Relaxed structures: Cu3AlS4

One point defect at a time was put into Cu3AlS4: Al-on-Cu antisite (site 1 of 2); Cu vacancy (site 2 of 2). The perfect cell has 40 atoms. Its lattice was held, and the atoms relaxed.

Cu3AlS4 (I-42m), relaxed in r2SCAN+D3(BJ)-ATM:
{"group": "I-42m", "cell": {"a": 5.184, "c": 10.53}, "sites": [["Al", "2b", 0, 0, 0.5], ["Cu", "2a", 0, 0, 0], ["Cu", "4d", 0, 0.5, 0.25], ["S", "8i", 0.2496, 0.2496, 0.125]]}

A neutral Al-on-Cu antisite (site 1 of 2) in Cu3AlS4 (I-42m), 40-atom cell, relaxed in r2SCAN:
{"group": "I-4", "cell": {"a": 11.644, "c": 10.561}, "sites": [["Al", "2a", 0, 0, 0], ["Al", "2b", 0, 0, 0.5], ["Al", "8g", 0.101, 0.3025, 0.0024], ["Cu", "2c", 0, 0.5, 0.25], ["Cu", "2d", 0, 0.5, 0.75], ["Cu", "8g", 0.0968, 0.7972, 0.2519], ["Cu", "8g", 0.0989, 0.3003, 0.5011], ["Cu", "8g", 0.1051, 0.7998, 0.7483], ["S", "8g", 0.0498, 0.6493, 0.1247], ["S", "8g", 0.0498, 0.1504, 0.8753], ["S", "8g", 0.0509, 0.65, 0.6261], ["S", "8g", 0.0509, 0.1506, 0.3765], ["S", "8g", 0.2481, 0.751, 0.3752]]}

A neutral Al-on-Cu antisite (site 1 of 2) in Cu3AlS4 (I-42m), 40-atom cell, relaxed in PBEsol:
{"group": "I-4", "cell": {"a": 11.549, "c": 10.503}, "sites": [["Al", "2a", 0, 0, 0], ["Al", "2b", 0, 0, 0.5], ["Al", "8g", 0.1012, 0.3035, 0.0028], ["Cu", "2c", 0, 0.5, 0.25], ["Cu", "2d", 0, 0.5, 0.75], ["Cu", "8g", 0.0967, 0.798, 0.2509], ["Cu", "8g", 0.0992, 0.3, 0.5011], ["Cu", "8g", 0.1045, 0.7999, 0.7491], ["S", "8g", 0.0489, 0.6507, 0.6273], ["S", "8g", 0.0499, 0.1511, 0.8734], ["S", "8g", 0.0515, 0.1519, 0.3752], ["S", "8g", 0.0515, 0.6486, 0.1258], ["S", "8g", 0.2475, 0.2482, 0.6261]]}

A neutral Al-on-Cu antisite (site 1 of 2) in Cu3AlS4 (I-42m), 40-atom cell, relaxed in r2SCAN+D3(BJ)-ATM:
{"group": "I-4", "cell": {"a": 11.591, "c": 10.53}, "sites": [["Al", "2a", 0, 0, 0], ["Al", "2b", 0, 0, 0.5], ["Al", "8g", 0.1011, 0.3026, 0.0024], ["Cu", "2c", 0, 0.5, 0.25], ["Cu", "2d", 0, 0.5, 0.75], ["Cu", "8g", 0.0968, 0.7974, 0.2519], ["Cu", "8g", 0.099, 0.3003, 0.5008], ["Cu", "8g", 0.1049, 0.7995, 0.7485], ["S", "8g", 0.0498, 0.6493, 0.1249], ["S", "8g", 0.0498, 0.1505, 0.8751], ["S", "8g", 0.0504, 0.6501, 0.6261], ["S", "8g", 0.0512, 0.1506, 0.3762], ["S", "8g", 0.2482, 0.7513, 0.3751]]}

A neutral Cu vacancy (site 2 of 2) in Cu3AlS4 (I-42m), 40-atom cell, relaxed in r2SCAN:
{"group": "I-4", "cell": {"a": 11.644, "c": 10.561}, "sites": [["Al", "2d", 0, 0.5, 0.75], ["Al", "8g", 0.0975, 0.7998, 0.2512], ["Cu", "2a", 0, 0, 0], ["Cu", "2c", 0, 0.5, 0.25], ["Cu", "8g", 0.0985, 0.2961, 0.4987], ["Cu", "8g", 0.0999, 0.3007, 0.0006], ["Cu", "8g", 0.1006, 0.8026, 0.7489], ["S", "8g", 0.0496, 0.1488, 0.3745], ["S", "8g", 0.0501, 0.6504, 0.6258], ["S", "8g", 0.0504, 0.1503, 0.8751], ["S", "8g", 0.051, 0.6487, 0.1238], ["S", "8g", 0.2497, 0.7501, 0.8748]]}

A neutral Cu vacancy (site 2 of 2) in Cu3AlS4 (I-42m), 40-atom cell, relaxed in PBEsol:
{"group": "I-4", "cell": {"a": 11.549, "c": 10.503}, "sites": [["Al", "2d", 0, 0.5, 0.75], ["Al", "8g", 0.097, 0.8004, 0.252], ["Cu", "2a", 0, 0, 0], ["Cu", "2c", 0, 0.5, 0.25], ["Cu", "8g", 0.099, 0.2958, 0.4985], ["Cu", "8g", 0.0997, 0.3008, 0.0007], ["Cu", "8g", 0.1006, 0.803, 0.7484], ["S", "8g", 0.0489, 0.1509, 0.8761], ["S", "8g", 0.05, 0.1454, 0.378], ["S", "8g", 0.0503, 0.6519, 0.6243], ["S", "8g", 0.051, 0.6476, 0.1232], ["S", "8g", 0.2482, 0.7508, 0.8755]]}

A neutral Cu vacancy (site 2 of 2) in Cu3AlS4 (I-42m), 40-atom cell, relaxed in r2SCAN+D3(BJ)-ATM:
{"group": "I-4", "cell": {"a": 11.591, "c": 10.53}, "sites": [["Al", "2d", 0, 0.5, 0.75], ["Al", "8g", 0.0973, 0.8001, 0.2517], ["Cu", "2a", 0, 0, 0], ["Cu", "2c", 0, 0.5, 0.25], ["Cu", "8g", 0.0987, 0.2958, 0.4987], ["Cu", "8g", 0.0997, 0.3007, 0.0007], ["Cu", "8g", 0.1005, 0.8029, 0.7484], ["S", "8g", 0.0491, 0.1472, 0.376], ["S", "8g", 0.0501, 0.6505, 0.6254], ["S", "8g", 0.0502, 0.1504, 0.8752], ["S", "8g", 0.0513, 0.6487, 0.124], ["S", "8g", 0.2494, 0.7503, 0.8747]]}
